Orthorhombic SnPbGe2 from first principles

SnPbGe2 was derived from SnSiGe2 (Pmn21; itself made from SiGe by substitution) by replacing Si by Pb.

How was it computed?
Structure relaxed by r2SCAN in the program VASP. Relaxed separately: the machine-learned potential PET-MAD-S 1.6.

Computing times, on virtual CPUs of a shared server
Method | k-points | One run
r2SCAN (VASP) | 9×5×7 | not given
r2SCAN (GPAW) | 9×5×7 | 3.3 min on 8 CPUs
SCAN (VASP) | 9×5×7 | not given
PET-MAD-S 1.6 | n/a | under 1 s on 1 CPU
One run is the wall time to compute the 8-atom cell from scratch, at fixed geometry with those k-points, plus any analysis of its bands, orbitals and charges, which differs between methods.

The density of states is a broadened average over interpolated bands, and can be 20% or more from the value at the Fermi level itself. The orbitals' densities at the program's own Fermi level add up to more than the r2SCAN density of states. Two such values in three are over 10% too low, and some by half.

Where are the atoms?
Orthorhombic, Pmn21 (No. 31), with a = 4.403 Å, b = 8.816 Å, c = 6.239 Å
Pb 2a (0, 0.128, 0.000)
Ge 2a (0, 0.380, 0.743), 2a (0, 0.870, 0.758)
Sn 2a (0, 0.622, 0.000)

What is known of its stability?
At 0 K, PET-MAD-S 1.6 finds no imaginary vibration in a supercell of 32 atoms. In r2SCAN it is unstable against its elements.

What does the calculation predict?
Method | Formation energy (eV/atom) | Volume per atom (Å³) | Bulk modulus (GPa) | Density of states at E_F (states/eV per atom)
r2SCAN | 0.134 | 30.27 | n/a | 0.08
PET-MAD-S 1.6 | 0.129 | 30.63 | 48 | n/a

It has no band gap in r2SCAN.